Cubic TaW2Ru from first principles

TaW2Ru was built from TaW2Mo (F-43m; itself made from W by substitution) by replacing Mo by Ru.

Method
PBEsol: plane-wave DFT (VASP), gave the structure
PET-OMAD-S: machine-learned potential, relaxed for itself

Computing times, on virtual CPUs of a shared Intel Xeon server
Method | k-points | One run
PBEsol (VASP) | 10×10×10 | 27 s on 1 CPU
LAK (VASP) | 10×10×10 | 84 s on 1 CPU
PET-OMAD-S | n/a | under 1 s on 1 CPU
One run is the wall time to compute the 4-atom cell from scratch, at fixed geometry with those k-points, plus any analysis of its bands, orbitals and charges, which differs between methods.

The thermal expansion is from quasi-harmonic theory to first order, for the perfect crystal. Against 85 measured crystals, PBEsol's mean coefficient was typically 8% off in insulators and 12% in metals, mostly too low, and one time in ten a quarter off or more. The phonons were computed in supercells, with k-meshes of their own and a smearing of 0.3 eV. The learned potential's expansion is only a rough guide: typically 10% off PBEsol's, and at times a third or more. A metal's electrons add a small part, which the learned potential leaves out. The heat capacity is that of harmonic phonons and any free electrons at the static lattice, with the work of expansion. Against 97 measured crystals, PBEsol's heat capacity was typically 1.5% off, and one time in ten 5% or more.

Structure
The crystal is cubic (F-43m). Its primitive cell in fractional coordinates:
a, b, c = 4.451, 4.451, 4.451 Å; α, β, γ = 60°, 60°, 60°
Ru 0 0 0
Ta 0.75 0.75 0.75
W 0.5 0.5 0.5
W 0.25 0.25 0.25

Properties
Property | Method and value
Formation energy (eV/atom) | PBEsol gives −0.033, PET-OMAD-S gives −0.054
Volume per atom (Å³) | PBEsol gives 15.58, PET-OMAD-S gives 15.59
Mean linear thermal expansion coefficient at 300 K (10⁻⁶/K) | PBEsol gives 5.89, PET-OMAD-S gives 6.26
Heat capacity at constant pressure at 300 K (J/(K·mol of atoms)) | PBEsol gives 24.7, PET-OMAD-S gives 24.2

It has no band gap in PBEsol, and the states at the Fermi level are mainly W d and Ru d.

Stability
At 0 K, PBEsol finds no imaginary vibration at the zone centre.